Relaxed structures: Al3Ni2

Biaxial strain was applied to Al3Ni2 in the (11-20) plane. Positive strain is tensile. The atoms and the rest of the lattice relaxed, so that the only stress is the imposed one.

Al3Ni2 (R-3m), +1% biaxial strain in the (11-20) plane, relaxed in PBEsol (VASP):
{"group": "C2/m", "cell": {"a": 4.8, "b": 2.719, "c": 10.461, "beta": 98.8}, "sites": [["Al", "2d", 0, 0.5, 0.5], ["Al", "4i", 0.0862, 0, 0.2703], ["Ni", "4i", 0.1963, 0.5, 0.0936]]}

Al3Ni2 (R-3m), +2% biaxial strain in the (11-20) plane, relaxed in PBEsol (VASP):
{"group": "C2/m", "cell": {"a": 4.847, "b": 2.696, "c": 10.564, "beta": 98.8}, "sites": [["Al", "2d", 0, 0.5, 0.5], ["Al", "4i", 0.0815, 0, 0.2691], ["Ni", "4i", 0.1943, 0.5, 0.0931]]}

Al3Ni2 (R-3m), +3% biaxial strain in the (11-20) plane, relaxed in PBEsol (VASP):
{"group": "C2/m", "cell": {"a": 4.895, "b": 2.674, "c": 10.668, "beta": 98.8}, "sites": [["Al", "2d", 0, 0.5, 0.5], ["Al", "4i", 0.0765, 0, 0.2677], ["Ni", "4i", 0.1922, 0.5, 0.0925]]}

Al3Ni2 (R-3m), +3% biaxial strain in the (11-20) plane, other dimensions held, relaxed in PBEsol (VASP):
{"group": "C2/m", "cell": {"a": 4.895, "b": 2.744, "c": 10.668, "beta": 98.8}, "sites": [["Al", "2d", 0, 0.5, 0.5], ["Al", "4i", 0.0822, 0, 0.2671], ["Ni", "4i", 0.1947, 0.5, 0.0928]]}
